Relaxed structures: Pt3Ni5

In Pt3Ni5, one Pt atom in 9 (site 2 of 2) was replaced by Ga, Pd or Pb. All runs used one cell of 24 atoms, in which the atoms and the lattice relaxed.

Pt3Ni5 (C2/m), spin-polarized, relaxed in PBEsol:
{"group": "C2/m", "cell": {"a": 11.047, "b": 2.64, "c": 8.678, "beta": 128.5}, "sites": [["Ni", "2a", 0, 0, 0], ["Ni", "4i", 0.1332, 0.5, 0.8863], ["Ni", "4i", 0.2465, 0.5, 0.2313], ["Pt", "2d", 0, 0.5, 0.5], ["Pt", "4i", 0.1202, 0, 0.3534]]}

Ga substituting for Pt (site 2 of 2) in Pt3Ni5 (C2/m), 1 in 9, spin-polarized, relaxed in PBEsol:
24
Lattice="5.521 -3.9455 -0.0643 -5.521 -3.9455 0.0643 -0.2144 -3.9455 -6.7656" pbc="T T T"
Ni -0.228 -9.206 -6.729
Ni -2.28 -7.912 -5.977
Ni 3.241 -6.555 -6.041
Ni -2.286 -5.261 -5.955
Ni 1.277 -7.907 -5.202
Ni 1.275 -5.261 -5.215
Ni -4.244 -6.56 -5.138
Pt -0.763 -6.608 -4.381
Pt -0.763 -3.913 -4.381
Ga -0.769 -9.206 -4.338
Pt -2.846 -7.902 -3.362
Pt 2.676 -6.565 -3.426
Pt -2.855 -5.261 -3.347
Pt 0.532 -7.898 -2.426
Pt 0.554 -5.261 -2.421
Pt 0.532 -2.623 -2.426
Ni 4.023 -5.261 -1.583
Ni -1.496 -6.574 -1.547
Ni -1.496 -3.947 -1.547
Ni 2.063 -6.559 -0.789
Ni 2.063 -3.962 -0.789
Ni -3.46 -5.261 -0.74
Ni 0.01 -7.881 -0.006
Ni 0.01 -2.64 -0.006

Pd substituting for Pt (site 2 of 2) in Pt3Ni5 (C2/m), 1 in 9, spin-polarized, relaxed in PBEsol:
24
Lattice="5.5194 -3.9568 -0.0708 -5.5194 -3.9568 0.0708 -0.2065 -3.9568 -6.7843" pbc="T T T"
Ni -0.21 -11.862 -6.778
Ni -0.21 -6.603 -6.778
Ni 3.241 -6.595 -6.06
Ni -2.278 -7.913 -5.989
Ni -2.28 -5.276 -5.985
Ni 1.29 -7.907 -5.238
Ni -4.229 -6.602 -5.167
Ni 1.29 -5.276 -5.23
Pd -0.751 -9.232 -4.368
Pt -0.759 -6.599 -4.375
Pt -0.759 -3.952 -4.375
Pt 2.657 -6.593 -3.43
Pt -2.873 -5.276 -3.364
Pt 2.657 -3.958 -3.43
Pt 0.549 -7.914 -2.401
Pt 0.553 -5.276 -2.41
Pt 0.549 -2.637 -2.401
Ni -1.495 -6.594 -1.557
Ni 4.03 -5.276 -1.621
Ni -1.495 -3.957 -1.557
Ni 2.075 -6.591 -0.798
Ni 2.075 -3.96 -0.798
Ni -3.447 -5.276 -0.726
Ni -0.003 -5.276 -0.001

Pb substituting for Pt (site 2 of 2) in Pt3Ni5 (C2/m), 1 in 9, spin-polarized, relaxed in PBEsol:
24
Lattice="5.4987 -3.9973 -0.0977 -5.4987 -3.9973 0.0977 -0.1742 -3.9973 -6.9054" pbc="T T T"
Ni -0.181 -6.662 -6.877
Ni -0.181 -3.997 -6.877
Ni 3.256 -6.688 -6.245
Ni -2.242 -7.969 -6.148
Ni -2.25 -5.33 -6.066
Ni 1.365 -7.939 -5.377
Ni -4.133 -6.718 -5.279
Ni 1.328 -5.33 -5.34
Pb -0.691 -9.327 -4.465
Pt -0.737 -6.642 -4.45
Pt -0.737 -4.017 -4.45
Pt 2.635 -6.671 -3.487
Pt 2.635 -3.989 -3.487
Pt -2.869 -5.33 -3.399
Pt 0.553 -5.33 -2.469
Pt 0.548 -7.982 -2.377
Pt 0.548 -2.677 -2.377
Ni -1.501 -6.656 -1.583
Ni 4.006 -5.33 -1.607
Ni -1.501 -4.004 -1.583
Ni 2.071 -6.624 -0.826
Ni 2.071 -4.035 -0.826
Ni -3.431 -5.33 -0.712
Ni 0.013 -5.33 -0.06
